Magnetic moments of Ho2Fe5SiC2 (P4/mbm)

The starting structure is that of Sc2Ir5B2Ge (P4/mbm), with Sc replaced by Ho, Ir replaced by Fe, B replaced by C, and Ge replaced by Si.

VASP relaxed the atoms and the lattice in PBE, with PBE PAW potentials (C, Si, Fe_pv, Ho_3), a 520 eV cutoff, Gaussian smearing of 0.1 eV and 3×3×9 k-points along the computed cell's own vectors. The spins are collinear and spin–orbit coupling is left out, so no moment has an orbital part. An atom's moment is the part within a sphere round it, so the atoms' moments needn't add up to the cell's.

Computing times, on virtual CPUs of a shared Intel Xeon server
Method | k-points | Work | Runs | Total CPU time
PBE (VASP) | 3×3×9 | 1 cell of 20 atoms, relaxed | 4 | 3.2 h
A total includes any relaxation, mostly from another method's geometry, and further runs for band edges, spin states, other properties or references, whose cells and meshes can differ.

The 4f electrons of Ho are frozen in the core, as in Ho³⁺, so no computed moment includes theirs. By Hund's rules the free ion has 10 μB, from spin and orbit together, and a crystal's field can lower that. The PBE formation energy is against the pure elements, each relaxed by the same method, and has no fitted corrections. In a test on known compounds, such values lay typically 0.05 eV per atom from measured enthalpies, and over 0.18 in one case of ten. It doesn't show whether the crystal is stable against other compounds.

The crystal is tetragonal (P4/mbm). Its 20-atom cell in POSCAR format:
Ho2Fe5SiC2
1.0
8.9154 0 0
0 8.9154 0
0 0 2.8874
C Si Fe Ho
4 2 10 4
Direct
0.1208 0.6208 0
0.8792 0.3792 0
0.6208 0.8792 0
0.3792 0.1208 0
0 0 0
0.5 0.5 0
0.224 0.0679 0.5
0.776 0.9321 0.5
0.0679 0.776 0.5
0.724 0.4321 0.5
0.9321 0.224 0.5
0.276 0.5679 0.5
0.5679 0.724 0.5
0.4321 0.276 0.5
0.5 0 0.5
0 0.5 0.5
0.6775 0.1775 0
0.3225 0.8225 0
0.1775 0.3225 0
0.8225 0.6775 0

Spin moments in μB, without the 4f electrons of Ho, in the same order of atoms:
PBE: 0.00 0.00 0.00 0.00 0.00 0.00 0.00 0.00 0.00 0.00 0.00 0.00 0.00 0.00 0.00 0.00 0.00 0.00 0.00 0.00

Property | Method and value
Net spin moment of the 20-atom cell, without the 4f electrons of Ho | PBE gives 0.02 μB
Formation energy | PBE gives −0.112 eV/atom
Volume | PBE gives 11.48 Å³ per atom

In PBE the state given has no atom with a moment of 0.1 μB or more, and no gap or one of under 0.1 eV. Its spins started with sizes of 3 μB on Fe. The crystal was first relaxed from a start with parallel spins, and two other patterns of signs were then tried at that geometry. Both ended with much the same moments as the first. An order that wasn't tried may lie lower. The relaxation kept the symmetry of the atoms and their starting spins. Any distortions of under 0.02 Å were then averaged out.